Relaxed structures: SnC2N2S2

In SnC2N2S2, every Sn atom was replaced by Ge or Pb. Each began in the structure of SnC2N2S2, and the atoms and the lattice relaxed within its symmetry.

GeC2N2S2 (P-1), relaxed in rVV10 (doubtful: two programs disagree under rVV10):
{"group": "P-1", "cell": {"a": 4.445, "b": 5.688, "c": 10.84, "alpha": 102.83, "beta": 90.12, "gamma": 94.78}, "sites": [["C", "2i", 0.2229, 0.4931, 0.1292], ["C", "2i", 0.2419, 0.218, 0.4857], ["Ge", "2i", 0.0852, 0.0383, 0.7596], ["N", "2i", 0.1765, 0.7009, 0.1567], ["N", "2i", 0.2212, 0.0862, 0.3832], ["S", "2i", 0.2859, 0.393, 0.6253], ["S", "2i", 0.3058, 0.2144, 0.091]]}

PbC2N2S2 (P-1), relaxed in r2SCAN+rVV10:
{"group": "P-1", "cell": {"a": 4.022, "b": 5.887, "c": 10.98, "alpha": 87.64, "beta": 89.92, "gamma": 89.98}, "sites": [["C", "2i", 0.2493, 0.4247, 0.1269], ["C", "2i", 0.2498, 0.7715, 0.498], ["N", "2i", 0.2481, 0.8482, 0.3967], ["N", "2i", 0.2493, 0.6168, 0.1523], ["Pb", "2i", 0.251, 0.1161, 0.7545], ["S", "2i", 0.2494, 0.1599, 0.0879], ["S", "2i", 0.253, 0.6697, 0.6367]]}

PbC2N2S2 (P-1), relaxed in rVV10:
{"group": "P-1", "cell": {"a": 4.067, "b": 5.926, "c": 11.13, "alpha": 86.92, "beta": 89.86, "gamma": 89.96}, "sites": [["C", "2i", 0.2491, 0.4202, 0.1257], ["C", "2i", 0.2496, 0.7683, 0.5], ["N", "2i", 0.247, 0.8402, 0.3979], ["N", "2i", 0.2492, 0.6118, 0.1513], ["Pb", "2i", 0.2514, 0.1228, 0.7545], ["S", "2i", 0.2492, 0.1563, 0.0861], ["S", "2i", 0.2545, 0.6729, 0.6399]]}

GeC2N2S2 (P-1), held on the lattice of SnC2N2S2, relaxed in r2SCAN+rVV10:
{"group": "P-1", "cell": {"a": 4.82, "b": 5.679, "c": 10.238, "alpha": 100.25, "beta": 96.82, "gamma": 93.64}, "sites": [["C", "2i", 0.1809, 0.3886, 0.8656], ["C", "2i", 0.217, 0.7401, 0.5087], ["Ge", "2i", 0.118, 0.22, 0.2484], ["N", "2i", 0.1081, 0.7629, 0.6068], ["N", "2i", 0.1392, 0.5808, 0.8432], ["S", "2i", 0.2609, 0.1336, 0.901], ["S", "2i", 0.3762, 0.7114, 0.3786]]}

GeC2N2S2 (P-1), held on the lattice of SnC2N2S2, relaxed in rVV10:
{"group": "P-1", "cell": {"a": 4.759, "b": 5.735, "c": 10.307, "alpha": 99.72, "beta": 96.68, "gamma": 92.58}, "sites": [["C", "2i", 0.1862, 0.3903, 0.868], ["C", "2i", 0.2159, 0.7451, 0.5048], ["Ge", "2i", 0.1255, 0.2072, 0.2474], ["N", "2i", 0.1067, 0.7692, 0.6036], ["N", "2i", 0.1462, 0.583, 0.8453], ["S", "2i", 0.2638, 0.1325, 0.9039], ["S", "2i", 0.3768, 0.7153, 0.3736]]}
